Relaxed structures: TiSi3C4

In TiSi3C4, every Ti atom was replaced by Hf or Ta. Each began in the structure of TiSi3C4, and the atoms and the lattice relaxed within its symmetry.

HfSi3C4 (P3m1), unstable to distortion according to a learned potential, relaxed in PBE (VASP):
{"group": "P3m1", "cell": {"a": 3.193, "c": 10.71}, "sites": [["C", "1a", 0, 0, 0.7273], ["C", "1b", "1/3", "2/3", 0.0259], ["C", "1b", "1/3", "2/3", 0.4936], ["C", "1c", "2/3", "1/3", 0.2582], ["Hf", "1a", 0, 0, 0.9355], ["Si", "1b", "1/3", "2/3", 0.2016], ["Si", "1b", "1/3", "2/3", 0.6729], ["Si", "1c", "2/3", "1/3", 0.4371]]}

TaSi3C4 (P3m1), relaxed in PBE (VASP):
{"group": "P3m1", "cell": {"a": 3.151, "c": 10.66}, "sites": [["C", "1a", 0, 0, 0.7307], ["C", "1b", "1/3", "2/3", 0.0225], ["C", "1b", "1/3", "2/3", 0.4943], ["C", "1c", "2/3", "1/3", 0.2572], ["Si", "1b", "1/3", "2/3", 0.2008], ["Si", "1b", "1/3", "2/3", 0.6751], ["Si", "1c", "2/3", "1/3", 0.4375], ["Ta", "1a", 0, 0, 0.9339]]}

HfSi3C4 (P3m1), held on the lattice of TiSi3C4, relaxed in PBE (VASP):
{"group": "P3m1", "cell": {"a": 3.14, "c": 10.449}, "sites": [["C", "1a", 0, 0, 0.7263], ["C", "1b", "1/3", "2/3", 0.0263], ["C", "1b", "1/3", "2/3", 0.4934], ["C", "1c", "2/3", "1/3", 0.2582], ["Hf", "1a", 0, 0, 0.9344], ["Si", "1b", "1/3", "2/3", 0.2026], ["Si", "1b", "1/3", "2/3", 0.6732], ["Si", "1c", "2/3", "1/3", 0.4376]]}
